Relaxed structures: In4Ga3Sb7

In In4Ga3Sb7, one In atom in 12 (site 1 of 4) was replaced by Zn or Ge. All runs used one cell of 42 atoms, in which the atoms and the lattice relaxed.

In4Ga3Sb7 (Cm), relaxed in r2SCAN+D3(BJ)-ATM:
{"group": "Cm", "cell": {"a": 7.777, "b": 4.488, "c": 25.877, "beta": 95.74}, "sites": [["Ga", "2a", 0.1451, 0, 0.4348], ["Ga", "2a", 0.2842, 0, 0.8526], ["Ga", "2a", 0.3563, 0.5, 0.5692], ["In", "2a", 0.0707, 0.5, 0.7118], ["In", "2a", 0.2148, 0.5, 0.1445], ["In", "2a", 0.4312, 0, 0.2937], ["In", "2a", 0.4985, 0.5, 0.9953], ["Sb", "2a", 0.0348, 0, 0.1046], ["Sb", "2a", 0.1071, 0.5, 0.8214], ["Sb", "2a", 0.1791, 0, 0.5377], ["Sb", "2a", 0.2511, 0.5, 0.2537], ["Sb", "2a", 0.3185, 0, 0.9555], ["Sb", "2a", 0.3907, 0.5, 0.672], ["Sb", "2a", 0.4678, 0, 0.4033]]}

In4Ga3Sb7 (Cm), relaxed in HSE06:
{"group": "Cm", "cell": {"a": 7.791, "b": 4.505, "c": 25.895, "beta": 95.78}, "sites": [["Ga", "2a", 0.1438, 0, 0.4303], ["Ga", "2a", 0.2156, 0.5, 0.1463], ["Ga", "2a", 0.3552, 0.5, 0.5656], ["In", "2a", 0.0016, 0, 0.0045], ["In", "2a", 0.0694, 0.5, 0.7076], ["In", "2a", 0.2855, 0, 0.8562], ["In", "2a", 0.4295, 0, 0.2884], ["Sb", "2a", 0.0324, 0.5, 0.5977], ["Sb", "2a", 0.1089, 0, 0.3274], ["Sb", "2a", 0.181, 0.5, 0.0434], ["Sb", "2a", 0.2488, 0, 0.7467], ["Sb", "2a", 0.3209, 0.5, 0.4622], ["Sb", "2a", 0.3927, 0, 0.1785], ["Sb", "2a", 0.4649, 0.5, 0.8952]]}

Zn substituting for In (site 1 of 4) in In4Ga3Sb7 (Cm), 1 in 12, relaxed in r2SCAN:
42
Lattice="6.7324 -3.8852 -0.01 0 -7.7704 -0.0199 0.0001 2.5244 -25.703" pbc="T T T"
In 6.732 -9.128 -25.552
Zn 2.244 -1.355 -25.563
In 4.489 -5.243 -25.542
Sb 2.244 -3.817 -24.662
Sb 0.12 -0.139 -24.651
Sb 4.368 -0.139 -24.651
Ga 4.486 -7.82 -22.033
Ga 2.244 -3.928 -22.022
Ga 0.002 -0.049 -22.013
Sb 2.244 -6.524 -21.188
Sb 6.729 -6.529 -21.186
Sb 4.491 -2.644 -21.177
In 2.244 -6.515 -18.364
In 6.729 -6.521 -18.363
In 4.492 -2.636 -18.353
Sb 0.001 -5.229 -17.317
Sb 4.488 -5.229 -17.318
Sb 2.244 -1.344 -17.318
Ga 0.001 -5.208 -14.667
Ga 4.488 -5.208 -14.667
Ga 2.244 -1.323 -14.665
Sb 4.487 -7.802 -13.853
Sb 2.244 -3.915 -13.84
Sb 0.001 -0.032 -13.833
Ga 4.488 -7.796 -11.19
Ga 2.244 -3.91 -11.176
Ga 0.001 -0.026 -11.17
Sb 2.244 -6.506 -10.36
Sb 6.73 -6.503 -10.359
Sb 4.49 -2.618 -10.35
In 2.244 -6.497 -7.522
In 6.73 -6.494 -7.522
In 4.49 -2.609 -7.512
Sb 0.004 -5.204 -6.486
Sb 4.484 -5.204 -6.486
Sb 2.244 -1.325 -6.477
In 0.044 -5.166 -3.654
In 4.445 -5.166 -3.653
In 2.244 -1.354 -3.644
Sb 4.489 -7.787 -2.676
Sb -0.001 -0.017 -2.656
Sb 2.244 -3.902 -2.505

Zn substituting for In (site 1 of 4) in In4Ga3Sb7 (Cm), 1 in 12, relaxed in PBEsol:
42
Lattice="6.7119 -3.8726 -0.0158 0.0002 -7.745 -0.0314 0.0004 2.4778 -25.5236" pbc="T T T"
In 6.712 -9.133 -25.387
In 4.476 -5.261 -25.371
Zn 2.238 -1.385 -25.389
Sb 2.238 -3.836 -24.506
Sb 0.125 -0.177 -24.488
Sb 4.351 -0.178 -24.488
Ga 4.475 -7.821 -21.885
Ga 2.238 -3.946 -21.867
Ga 0.001 -0.076 -21.854
Sb 2.238 -6.534 -21.061
Sb 6.711 -6.537 -21.059
Sb 4.477 -2.664 -21.044
In 2.238 -6.519 -18.25
In 6.708 -6.526 -18.249
In 4.479 -2.654 -18.234
Sb 0.001 -5.241 -17.206
Sb 4.475 -5.241 -17.206
Sb 2.238 -1.369 -17.203
Ga 0.001 -5.209 -14.56
Ga 4.474 -5.209 -14.56
Ga 2.237 -1.337 -14.554
Sb 4.474 -7.796 -13.772
Sb 2.237 -3.922 -13.753
Sb 0.001 -0.051 -13.74
Ga 4.474 -7.789 -11.115
Ga 2.237 -3.915 -11.094
Ga 0.001 -0.044 -11.083
Sb 2.237 -6.505 -10.309
Sb 6.71 -6.503 -10.309
Sb 4.477 -2.63 -10.293
In 2.237 -6.488 -7.488
In 6.71 -6.485 -7.488
In 4.477 -2.613 -7.472
Sb 0.005 -5.201 -6.453
Sb 4.47 -5.201 -6.453
Sb 2.237 -1.335 -6.438
In 0.045 -5.153 -3.638
In 4.43 -5.153 -3.639
In 2.237 -1.354 -3.623
Sb 4.476 -7.769 -2.67
Sb 6.711 -3.896 -2.655
Sb 2.238 -3.896 -2.487

Zn substituting for In (site 1 of 4) in In4Ga3Sb7 (Cm), 1 in 12, relaxed in HSE06:
42
Lattice="6.7152 -3.8782 -0.0002 0 -7.7564 -0.0005 0 2.5846 -25.822" pbc="T T T"
In 0 -5.172 -25.653
In 4.477 -5.172 -25.653
Zn 2.238 -1.294 -25.702
Sb 2.238 -3.75 -24.747
Sb 0.111 -0.065 -24.746
Sb 4.365 -0.065 -24.746
Ga 4.475 -7.756 -22.106
Ga 2.238 -3.876 -22.105
Ga 0.001 0 -22.105
Sb 2.238 -6.46 -21.243
Sb 6.713 -6.463 -21.243
Sb 4.479 -2.585 -21.243
In 2.238 -6.462 -18.423
In 6.712 -6.467 -18.423
In 4.48 -2.589 -18.423
Sb 0 -5.172 -17.375
Sb 4.477 -5.172 -17.375
Sb 2.238 -1.294 -17.383
Ga 0 -5.171 -14.72
Ga 4.477 -5.171 -14.72
Ga 2.238 -1.294 -14.727
Sb 4.476 -7.757 -13.888
Sb 2.238 -3.877 -13.885
Sb 0.001 0 -13.887
Ga 4.476 -7.758 -11.221
Ga 2.238 -3.879 -11.218
Ga 0.001 -0.001 -11.221
Sb 2.238 -6.465 -10.379
Sb 6.714 -6.464 -10.378
Sb 4.478 -2.586 -10.378
In 2.238 -6.466 -7.547
In 6.714 -6.464 -7.546
In 4.478 -2.586 -7.546
Sb 0.002 -5.17 -6.505
Sb 4.474 -5.17 -6.505
Sb 2.238 -1.296 -6.505
In 0.038 -5.15 -3.677
In 4.439 -5.15 -3.677
In 2.238 -1.336 -3.677
Sb 4.477 -7.756 -2.667
Sb 0 0 -2.667
Sb 2.238 -3.878 -2.538

Ge substituting for In (site 1 of 4) in In4Ga3Sb7 (Cm), 1 in 12, relaxed in r2SCAN:
42
Lattice="6.7733 -3.9073 -0.0013 0 -7.8147 -0.0028 -0.0003 2.5956 -25.6897" pbc="T T T"
In 0 -5.217 -25.598
In 4.515 -5.217 -25.598
Ge 2.257 -1.31 -25.535
Sb 4.442 -7.867 -24.589
Sb 2.257 -3.829 -24.588
Sb 0.073 -0.052 -24.587
Ga 4.487 -7.835 -21.901
Ga 2.257 -3.878 -21.899
Ga 0.028 -0.02 -21.898
Sb 2.257 -6.501 -21.131
Sb 6.758 -6.526 -21.131
Sb 4.53 -2.619 -21.13
In 2.258 -6.508 -18.282
In 6.767 -6.517 -18.283
In 4.522 -2.609 -18.281
Sb 0 -5.212 -17.268
Sb 4.515 -5.212 -17.268
Sb 2.258 -1.306 -17.284
Ga 0.001 -5.213 -14.604
Ga 4.515 -5.213 -14.604
Ga 2.258 -1.307 -14.615
Sb 4.515 -7.82 -13.834
Sb 2.258 -3.911 -13.826
Sb 0 -0.005 -13.831
Ga 4.514 -7.82 -11.17
Ga 2.258 -3.912 -11.158
Ga 0.001 -0.005 -11.167
Sb 2.258 -6.523 -10.366
Sb 6.769 -6.516 -10.368
Sb 4.52 -2.609 -10.367
In 2.258 -6.528 -7.541
In 6.765 -6.512 -7.542
In 4.524 -2.605 -7.541
Sb 0.014 -5.208 -6.51
Sb 4.502 -5.208 -6.51
Sb 2.258 -1.325 -6.505
In 0.014 -5.206 -3.695
In 4.501 -5.205 -3.695
In 2.257 -1.327 -3.689
Sb 4.515 -7.82 -2.71
Sb 0 -0.005 -2.707
Sb 2.257 -3.917 -2.562

Ge substituting for In (site 1 of 4) in In4Ga3Sb7 (Cm), 1 in 12, relaxed in PBEsol:
42
Lattice="6.7421 -3.8879 -0.0021 0 -7.7759 -0.0042 0 2.578 -25.5462" pbc="T T T"
In 0.001 -5.193 -25.458
In 4.495 -5.193 -25.458
Ge 2.248 -1.306 -25.394
Sb 4.424 -7.83 -24.45
Sb 2.248 -3.816 -24.448
Sb 0.072 -0.054 -24.445
Ga 4.466 -7.8 -21.774
Ga 2.248 -3.862 -21.771
Ga 0.029 -0.024 -21.77
Sb 2.248 -6.471 -21.015
Sb 6.726 -6.498 -21.016
Sb 4.511 -2.61 -21.014
In 2.247 -6.478 -18.183
In 6.735 -6.488 -18.184
In 4.502 -2.6 -18.181
Sb 0 -5.19 -17.172
Sb 4.494 -5.19 -17.172
Sb 2.247 -1.303 -17.191
Ga 0.001 -5.191 -14.518
Ga 4.493 -5.191 -14.518
Ga 2.247 -1.304 -14.531
Sb 4.494 -7.785 -13.762
Sb 2.247 -3.895 -13.751
Sb 0 -0.009 -13.758
Ga 4.493 -7.784 -11.107
Ga 2.247 -3.895 -11.091
Ga 0.001 -0.008 -11.103
Sb 2.247 -6.494 -10.314
Sb 6.737 -6.487 -10.316
Sb 4.499 -2.599 -10.314
In 2.247 -6.499 -7.502
In 6.732 -6.479 -7.504
In 4.505 -2.591 -7.502
Sb 0.016 -5.183 -6.478
Sb 4.479 -5.183 -6.478
Sb 2.247 -1.322 -6.471
In 0.016 -5.179 -3.677
In 4.479 -5.179 -3.677
In 2.248 -1.322 -3.67
Sb 4.496 -7.781 -2.7
Sb 0 -0.005 -2.695
Sb 2.248 -3.898 -2.548

Ge substituting for In (site 1 of 4) in In4Ga3Sb7 (Cm), 1 in 12, relaxed in r2SCAN+D3(BJ)-ATM:
42
Lattice="6.7432 -3.8902 -0.0015 0 -7.7804 -0.003 0 2.5836 -25.5775" pbc="T T T"
In 0 -5.194 -25.485
In 4.495 -5.194 -25.485
Ge 2.248 -1.304 -25.421
Sb 4.423 -7.832 -24.48
Sb 2.248 -3.813 -24.478
Sb 0.073 -0.051 -24.477
Ga 4.467 -7.801 -21.804
Ga 2.248 -3.862 -21.801
Ga 0.028 -0.021 -21.801
Sb 2.248 -6.472 -21.04
Sb 6.728 -6.498 -21.041
Sb 4.511 -2.608 -21.039
In 2.248 -6.48 -18.205
In 6.737 -6.489 -18.205
In 4.502 -2.599 -18.204
Sb 0 -5.19 -17.192
Sb 4.495 -5.19 -17.192
Sb 2.248 -1.301 -17.208
Ga 2.248 -1.302 -14.55
Ga 0.001 -5.191 -14.539
Ga 4.494 -5.191 -14.539
Sb 4.495 -7.787 -13.775
Sb 2.248 -3.895 -13.767
Sb 0 -0.006 -13.772
Ga 4.494 -7.786 -11.122
Ga 2.248 -3.895 -11.109
Ga 0.001 -0.006 -11.119
Sb 2.248 -6.495 -10.325
Sb 6.739 -6.488 -10.327
Sb 4.5 -2.598 -10.325
In 2.248 -6.5 -7.511
In 6.734 -6.483 -7.512
In 4.505 -2.592 -7.511
Sb 0.014 -5.184 -6.482
Sb 4.481 -5.184 -6.482
Sb 2.248 -1.32 -6.477
In 0.016 -5.181 -3.679
In 4.48 -5.181 -3.679
In 2.248 -1.322 -3.673
Sb 4.496 -7.784 -2.697
Sb 0 -0.004 -2.694
Sb 2.248 -3.899 -2.546

Ge substituting for In (site 1 of 4) in In4Ga3Sb7 (Cm), 1 in 12, relaxed in HSE06:
42
Lattice="6.756 -3.9021 0.0007 0 -7.8042 0.0013 0 2.6057 -25.7784" pbc="T T T"
In 0 -5.2 -25.684
In 4.504 -5.2 -25.684
Ge 2.252 -1.298 -25.639
Sb 4.429 -7.844 -24.676
Sb 2.252 -3.811 -24.675
Sb 0.075 -0.04 -24.677
Ga 4.478 -7.816 -21.984
Ga 2.252 -3.87 -21.985
Ga 0.026 -0.012 -21.986
Sb 2.252 -6.486 -21.196
Sb 6.744 -6.507 -21.196
Sb 4.516 -2.605 -21.196
In 2.252 -6.498 -18.352
In 6.752 -6.504 -18.352
In 4.508 -2.602 -18.353
Sb 0.001 -5.201 -17.335
Sb 4.503 -5.201 -17.335
Sb 2.252 -1.3 -17.348
Ga 0.001 -5.2 -14.669
Ga 4.503 -5.2 -14.669
Ga 2.252 -1.299 -14.679
Sb 4.503 -7.801 -13.867
Sb 2.252 -3.898 -13.863
Sb 0.001 0.003 -13.868
Ga 4.503 -7.803 -11.198
Ga 2.252 -3.9 -11.193
Ga 0.001 0.002 -11.2
Sb 2.252 -6.504 -10.375
Sb 6.753 -6.5 -10.374
Sb 4.507 -2.598 -10.375
In 2.252 -6.509 -7.547
In 6.749 -6.498 -7.547
In 4.511 -2.596 -7.548
Sb 0.01 -5.195 -6.52
Sb 4.494 -5.195 -6.52
Sb 2.252 -1.31 -6.522
In 0.013 -5.193 -3.701
In 4.491 -5.193 -3.701
In 2.252 -1.315 -3.704
Sb 4.503 -7.802 -2.712
Sb 0.001 0.002 -2.713
Sb 2.252 -3.899 -2.59
